Relaxed structures: Ga2AlN2P

In Ga2AlN2P, one Ga atom in 8 (next to 4 N) was replaced by Fe, In or Sn. All runs used one cell of 24 atoms, in which the atoms and the lattice relaxed.

Ga2AlN2P (P3m1), relaxed in PBEsol:
{"group": "P3m1", "cell": {"a": 3.349, "c": 8.488}, "sites": [["Al", "1a", 0, 0, 0.0368], ["Ga", "1b", "1/3", "2/3", 0.6283], ["Ga", "1c", "2/3", "1/3", 0.3309], ["N", "1b", "1/3", "2/3", 0.3987], ["N", "1c", "2/3", "1/3", 0.0974], ["P", "1a", 0, 0, 0.758]]}

Fe substituting for Ga (next to 4 N) in Ga2AlN2P (P3m1), 1 in 8, spin-polarized, relaxed in PBEsol:
{"group": "P3m1", "cell": {"a": 6.661, "c": 8.508}, "sites": [["Al", "1c", "2/3", "1/3", 0.039], ["Al", "3d", 0.1654, 0.3308, 0.0399], ["Fe", "1a", 0, 0, 0.3319], ["Ga", "1b", "1/3", "2/3", 0.6249], ["Ga", "3d", 0.3334, 0.1667, 0.6244], ["Ga", "3d", 0.5013, 0.0027, 0.3312], ["N", "1a", 0, 0, 0.0926], ["N", "1b", "1/3", "2/3", 0.3977], ["N", "3d", 0.0001, 0.5, 0.0979], ["N", "3d", 0.3384, 0.1692, 0.3988], ["P", "1c", "2/3", "1/3", 0.7609], ["P", "3d", 0.1668, 0.3337, 0.7588]]}

Fe substituting for Ga (next to 4 N) in Ga2AlN2P (P3m1), 1 in 8, spin-polarized, relaxed in r2SCAN:
{"group": "P3m1", "cell": {"a": 6.687, "c": 8.499}, "sites": [["Al", "1c", "2/3", "1/3", 0.0388], ["Al", "3d", 0.1656, 0.3311, 0.0381], ["Fe", "1a", 0, 0, 0.3328], ["Ga", "1b", "1/3", "2/3", 0.6257], ["Ga", "3d", 0.3348, 0.1674, 0.6264], ["Ga", "3d", 0.5015, 0.0029, 0.3313], ["N", "1a", 0, 0, 0.0917], ["N", "1b", "1/3", "2/3", 0.3979], ["N", "3d", 0.0001, 0.5, 0.0977], ["N", "3d", 0.3407, 0.1704, 0.4], ["P", "1c", "2/3", "1/3", 0.761], ["P", "3d", 0.1669, 0.3337, 0.7571]]}

In substituting for Ga (next to 4 N) in Ga2AlN2P (P3m1), 1 in 8, relaxed in PBEsol:
{"group": "P3m1", "cell": {"a": 6.765, "c": 8.535}, "sites": [["Al", "1c", "2/3", "1/3", 0.0415], ["Al", "3d", 0.1674, 0.3348, 0.0318], ["Ga", "1b", "1/3", "2/3", 0.6241], ["Ga", "3d", 0.3411, 0.1705, 0.6331], ["Ga", "3d", 0.5005, 0.0011, 0.3308], ["In", "1a", 0, 0, 0.336], ["N", "1a", 0, 0, 0.0804], ["N", "1b", "1/3", "2/3", 0.3959], ["N", "3d", 0.0006, 0.5003, 0.0976], ["N", "3d", 0.3554, 0.1777, 0.4051], ["P", "1c", "2/3", "1/3", 0.7686], ["P", "3d", 0.1677, 0.3354, 0.7528]]}

In substituting for Ga (next to 4 N) in Ga2AlN2P (P3m1), 1 in 8, relaxed in r2SCAN:
{"group": "P3m1", "cell": {"a": 6.786, "c": 8.512}, "sites": [["Al", "1c", "2/3", "1/3", 0.0403], ["Al", "3d", 0.1673, 0.3345, 0.0307], ["Ga", "1b", "1/3", "2/3", 0.6258], ["Ga", "3d", 0.3411, 0.1705, 0.6345], ["Ga", "3d", 0.5007, 0.0015, 0.331], ["In", "1a", 0, 0, 0.3369], ["N", "1a", 0, 0, 0.0807], ["N", "1b", "1/3", "2/3", 0.3965], ["N", "3d", 0.0006, 0.5003, 0.0975], ["N", "3d", 0.3555, 0.1778, 0.4054], ["P", "1c", "2/3", "1/3", 0.7672], ["P", "3d", 0.1676, 0.3351, 0.7517]]}

Sn substituting for Ga (next to 4 N) in Ga2AlN2P (P3m1), 1 in 8, relaxed in PBEsol:
{"group": "P3m1", "cell": {"a": 6.807, "c": 8.499}, "sites": [["Al", "1c", "2/3", "1/3", 0.0401], ["Al", "3d", 0.1691, 0.3381, 0.0311], ["Ga", "1b", "1/3", "2/3", 0.626], ["Ga", "3d", 0.0011, 0.5005, 0.3293], ["Ga", "3d", 0.3395, 0.1697, 0.6353], ["N", "1a", 0, 0, 0.0878], ["N", "1b", "1/3", "2/3", 0.3958], ["N", "3d", 0.001, 0.5005, 0.0963], ["N", "3d", 0.3547, 0.1773, 0.4032], ["P", "1c", "2/3", "1/3", 0.766], ["P", "3d", 0.1677, 0.3354, 0.7527], ["Sn", "1a", 0, 0, 0.3404]]}

Sn substituting for Ga (next to 4 N) in Ga2AlN2P (P3m1), 1 in 8, relaxed in r2SCAN:
{"group": "P3m1", "cell": {"a": 6.832, "c": 8.478}, "sites": [["Al", "1c", "2/3", "1/3", 0.0389], ["Al", "3d", 0.169, 0.3381, 0.0303], ["Ga", "1b", "1/3", "2/3", 0.6281], ["Ga", "3d", 0.0008, 0.5004, 0.3299], ["Ga", "3d", 0.3396, 0.1698, 0.6362], ["N", "1a", 0, 0, 0.0881], ["N", "1b", "1/3", "2/3", 0.3968], ["N", "3d", 0.0013, 0.5006, 0.0963], ["N", "3d", 0.3548, 0.1774, 0.4032], ["P", "1c", "2/3", "1/3", 0.7644], ["P", "3d", 0.1674, 0.3347, 0.7516], ["Sn", "1a", 0, 0, 0.3411]]}
